Triclinic Mg2Hg4Se3S3 from first principles

This crystal was modelled from MgHg2S3 (Imm2) by replacing 50% of the S by Se in an ordered pattern.

HSE06: hybrid DFT (our DFT code), gave the structure
r2SCAN: meta-GGA DFT (our DFT code), relaxed for itself

Computing times, on virtual CPUs of a shared AMD EPYC server
Method | k-points | One run
HSE06 (our DFT code) | 2×2×2 | 1.9 min on 1 CPU
r2SCAN (our DFT code) | 4×4×4 | 3.9 min on 2 CPUs
rSCAN (VASP) | 4×4×4 | not given
DSH (VASP) | 2×2×2 | not given
One run is the wall time to compute the 12-atom cell from scratch, at fixed geometry with those k-points, plus any analysis of its bands, orbitals and charges, which differs between methods. One run of DSH (VASP) leaves out the run for its permittivity. Semilocal runs correct the energies, forces and stresses of HSE06 (our DFT code) for a coarse k-mesh, and a single run's time leaves them out.

Spin-orbit coupling is left out of the properties listed below, though the crystal holds Hg. The formation energy's elemental references include the S8 molecule. The HSE06 k-mesh is coarse, which can put its gap about 0.05 eV off.

data_Mg2Hg4Se3S3
_symmetry_space_group_name_H-M 'P1'
_symmetry_Int_Tables_number 1
_cell_length_a 7.288
_cell_length_b 7.289
_cell_length_c 7.299
_cell_angle_alpha 80.72
_cell_angle_beta 60.15
_cell_angle_gamma 70.96
loop_
_atom_site_label
_atom_site_fract_x
_atom_site_fract_y
_atom_site_fract_z
Mg1 0.0082 0.0088 0.0007
Mg2 0.5102 0.5038 0.9868
S1 0.3663 0.8627 0.9957
S2 0.8623 0.3651 0.0018
Se1 0.716 0.8762 0.3241
Se2 0.2163 0.3781 0.3213
Se3 0.0382 0.8767 0.6781
S3 0.5365 0.3766 0.6789
Hg1 0.162 0.4907 0.6801
Hg2 0.6526 0.0037 0.6785
Hg3 0.3338 0.993 0.3197
Hg4 0.8237 0.4905 0.3344

At 0 K, HSE06 finds no imaginary vibration at the zone centre. Its HSE06 energy of mixing from MgHg2S3 and MgHg2Se3 in the Imm2 structure is −3 meV/atom.

Property | Method and value
Band gap (eV) | HSE06 gives 1.15, r2SCAN gives 0.65
Formation energy (eV/atom) | HSE06 gives −0.684, r2SCAN gives −0.677
Volume per atom (Å³) | HSE06 gives 26.49, r2SCAN gives 26.51

In HSE06 the gap is direct in this ordered cell. OptB86b-vdW in the program VASP disagrees on the band gap, giving 0.23 eV. PBEsol in our DFT code disagrees on the band gap, giving 0.24 eV.